Relaxed structures: ZnAl2

Films of ZnAl2 with (10-10) faces were cut to different thicknesses. Each has the bulk's composition, and bare surfaces. Indices refer to the conventional cell of the ordered crystal (P-3m1). On the cubic axes of the simpler crystal in which Al and Zn aren't told apart, (10-10) is of the type {211}. The in-plane lattice was held at the bulk's, and all atoms relaxed.

ZnAl2 (P-3m1), relaxed in PBEsol (GPAW):
{"group": "P-3m1", "cell": {"a": 2.847, "c": 6.674}, "sites": [["Al", "2d", "1/3", "2/3", 0.6705], ["Zn", "1a", 0, 0, 0]]}

ZnAl2 (P-3m1), relaxed in PBE (SIESTA):
{"group": "P-3m1", "cell": {"a": 2.853, "c": 6.737}, "sites": [["Al", "2d", "1/3", "2/3", 0.6693], ["Zn", "1a", 0, 0, 0]]}

The (10-10) surface of ZnAl2 (P-3m1), 7.3 Å film, relaxed in PBEsol (GPAW):
9
Lattice="2.8463 0 0 0 6.6749 0 0 0 19.4566" pbc="T T F"
Al 0 4.639 6.607
Zn 1.423 0.087 7.352
Al 0 2.252 7.901
Al 1.423 4.499 9.072
Zn 0 0 9.728
Al 1.423 2.176 10.384
Al 0 4.423 11.556
Zn 1.423 6.588 12.105
Al 0 2.036 12.85

The (10-10) surface of ZnAl2 (P-3m1), 7.3 Å film, relaxed in PBE (SIESTA):
9
Lattice="2.8535 0 0 0 6.736 0 0 0 19.4566" pbc="T T F"
Al 0 4.645 6.568
Zn 1.427 0.062 7.342
Al 0 2.263 7.907
Al 1.427 4.532 9.059
Zn 0 0 9.728
Al 1.427 2.204 10.397
Al 0 4.473 11.55
Zn 1.427 6.674 12.115
Al 0 2.091 12.889

The (10-10) surface of ZnAl2 (P-3m1), 9.7 Å film, relaxed in PBEsol (GPAW):
12
Lattice="2.8463 0 0 0 6.6749 0 0 0 21.8778" pbc="T T F"
Al 0 4.481 6.533
Zn 1.423 6.632 7.345
Al 0 2.139 7.915
Al 1.423 4.446 8.989
Zn 0 6.656 9.763
Al 1.423 2.186 10.45
Al 0 4.489 11.428
Zn 1.423 0.019 12.114
Al 0 2.229 12.889
Al 1.423 4.536 13.963
Zn 0 0.043 14.532
Al 1.423 2.194 15.345

The (10-10) surface of ZnAl2 (P-3m1), 9.7 Å film, relaxed in PBE (SIESTA):
12
Lattice="2.8535 0 0 0 6.736 0 0 0 21.8778" pbc="T T F"
Al 0 4.485 6.508
Zn 1.427 6.666 7.36
Al 0 2.151 7.931
Al 1.427 4.48 8.992
Zn 0 6.712 9.764
Al 1.427 2.211 10.453
Al 0 4.525 11.425
Zn 1.427 0.024 12.114
Al 0 2.256 12.886
Al 1.427 4.585 13.947
Zn 0 0.07 14.517
Al 1.427 2.251 15.37

The (10-10) surface of ZnAl2 (P-3m1), 12.1 Å film, relaxed in PBEsol (GPAW):
15
Lattice="2.8463 0 0 0 6.6749 0 0 0 24.299" pbc="T T F"
Al 0 4.584 6.414
Zn 1.423 0.044 7.312
Al 0 2.235 7.824
Al 1.423 4.5 8.887
Zn 0 0.009 9.742
Al 1.423 2.212 10.403
Al 0 4.475 11.373
Zn 1.423 0 12.15
Al 0 2.2 12.926
Al 1.423 4.463 13.896
Zn 0 6.666 14.557
Al 1.423 2.175 15.412
Al 0 4.44 16.476
Zn 1.423 6.631 16.987
Al 0 2.091 17.885

The (10-10) surface of ZnAl2 (P-3m1), 12.1 Å film, relaxed in PBE (SIESTA):
15
Lattice="2.8535 0 0 0 6.736 0 0 0 24.299" pbc="T T F"
Al 0 4.608 6.386
Zn 1.427 0.037 7.304
Al 0 2.256 7.831
Al 1.427 4.546 8.887
Zn 0 0.011 9.76
Al 1.427 2.245 10.406
Al 0 4.51 11.379
Zn 1.427 0 12.15
Al 0 2.226 12.92
Al 1.427 4.491 13.893
Zn 0 6.725 14.539
Al 1.427 2.19 15.412
Al 0 4.48 16.468
Zn 1.427 6.699 16.995
Al 0 2.128 17.913

The (10-10) surface of ZnAl2 (P-3m1), 14.5 Å film, relaxed in PBEsol (GPAW):
18
Lattice="2.8463 0 0 0 6.6749 0 0 0 26.7203" pbc="T T F"
Al 0 4.579 6.431
Zn 1.423 0.037 7.311
Al 0 2.221 7.842
Al 1.423 4.489 8.889
Zn 0 0.009 9.743
Al 1.423 2.205 10.4
Al 0 4.473 11.322
Zn 1.423 6.673 12.145
Al 0 2.202 12.907
Al 1.423 4.473 13.813
Zn 0 0.002 14.576
Al 1.423 2.202 15.398
Al 0 4.47 16.32
Zn 1.423 6.666 16.977
Al 0 2.186 17.831
Al 1.423 4.454 18.878
Zn 0 6.638 19.409
Al 1.423 2.096 20.289

The (10-10) surface of ZnAl2 (P-3m1), 14.5 Å film, relaxed in PBE (SIESTA):
18
Lattice="2.8535 0 0 0 6.736 0 0 0 26.7203" pbc="T T F"
Al 0 4.601 6.4
Zn 1.427 0.027 7.303
Al 0 2.244 7.846
Al 1.427 4.53 8.885
Zn 0 0.008 9.754
Al 1.427 2.237 10.402
Al 0 4.506 11.323
Zn 1.427 6.734 12.142
Al 0 2.229 12.908
Al 1.427 4.507 13.812
Zn 0 0.002 14.578
Al 1.427 2.23 15.398
Al 0 4.499 16.318
Zn 1.427 6.728 16.966
Al 0 2.206 17.836
Al 1.427 4.492 18.874
Zn 0 6.709 19.417
Al 1.427 2.135 20.32
